Relaxed structures: Ge5Si

One point defect at a time was put into strained Ge5Si: Ge-on-Si antisite; Si-on-Ge antisite (site 3 of 5); Li interstitial. The perfect cell has 24 atoms. Its lattice was held, and the atoms relaxed.

A neutral Ge-on-Si antisite in Ge5Si (Cm), under +1.5% of biaxial strain in the (11-20) plane ({110} on the underlying cubic axes), 24-atom cell, relaxed in PBE (GPAW):
24
Lattice="0 0 8.0346 0 -7.1038 -4.0173 10.034 0 -4.0173" pbc="T T T"
Ge 0.045 -7.097 -4.017
Ge 6.709 -4.724 -4.017
Ge 9.217 -4.736 -4.017
Ge 3.32 -5.897 -2.037
Ge 5.841 -5.923 -2.016
Si 2.504 -3.557 -2.011
Ge 0.048 -3.546 -2.012
Ge 6.687 -1.18 -2.012
Ge 9.204 -1.195 -2.014
Ge 0.001 -7.098 0
Ge 6.693 -4.729 0
Ge 9.212 -4.744 0
Ge 3.305 -2.362 0
Ge 5.832 -2.375 0
Si 2.503 -0.003 0
Ge 3.32 -5.897 2.037
Ge 5.841 -5.923 2.016
Si 2.504 -3.557 2.011
Ge 0.048 -3.546 2.012
Ge 6.687 -1.18 2.012
Ge 9.204 -1.195 2.014
Ge 3.316 -2.395 4.017
Ge 5.831 -2.382 4.017
Ge 2.502 -0.006 4.017

A neutral Si-on-Ge antisite (site 3 of 5) in Ge5Si (Cm), under +1.5% of biaxial strain in the (11-20) plane ({110} on the underlying cubic axes), 24-atom cell, relaxed in PBE (GPAW):
24
Lattice="0 0 8.0346 0 -7.1038 -4.0173 10.034 0 -4.0173" pbc="T T T"
Ge 0.053 -7.095 -4.021
Ge 6.678 -4.746 -4.045
Ge 9.204 -4.747 -4.023
Ge 3.305 -5.915 -2.009
Ge 5.831 -5.927 -2.009
Si 2.503 -3.557 -2.009
Ge 0.046 -3.546 -2.009
Ge 9.216 -1.184 -2.009
Ge 6.683 -1.144 -2.009
Ge 0.053 -7.095 0.004
Ge 6.678 -4.746 0.028
Ge 9.204 -4.747 0.006
Ge 3.302 -2.362 0.002
Ge 5.831 -2.374 0.001
Si 2.513 -0.002 -0.005
Ge 3.35 -5.913 2.009
Si 5.834 -5.924 2.009
Ge 0.033 -3.551 2.009
Si 2.501 -3.562 2.009
Ge 6.694 -1.177 2.009
Ge 9.214 -1.192 2.009
Ge 3.302 -2.362 4.016
Ge 5.831 -2.374 4.016
Si 2.513 -0.002 4.022

A neutral Li interstitial in Ge5Si (Cm), under +1.5% of biaxial strain in the (11-20) plane ({110} on the underlying cubic axes), 24-atom cell, relaxed in PBE (GPAW):
25
Lattice="0 0 8.0346 0 -7.1038 -4.0173 10.034 0 -4.0173" pbc="T T T"
Ge 6.692 -4.714 -4.017
Ge 9.21 -4.747 -4.017
Ge 3.275 -5.938 -2.052
Ge 5.853 -5.934 -2.021
Ge 0.044 -3.541 -1.988
Si 2.487 -3.546 -2.021
Ge 6.696 -1.185 -2.02
Ge 9.214 -1.195 -1.995
Ge 0.038 -7.091 0
Li 4.212 -4.712 0
Ge 6.785 -4.73 0
Ge 9.292 -4.736 0
Ge 5.854 -2.359 0
Ge 3.279 -2.313 0
Ge 0.001 -0.015 0
Si 2.438 -0.008 0
Ge 5.853 -5.934 2.021
Ge 0.044 -3.541 1.988
Si 2.487 -3.546 2.021
Ge 6.696 -1.185 2.02
Ge 9.214 -1.195 1.995
Ge 3.275 -5.938 2.052
Ge 3.309 -2.356 4.017
Ge 5.83 -2.373 4.017
Si 2.484 -0.013 4.017
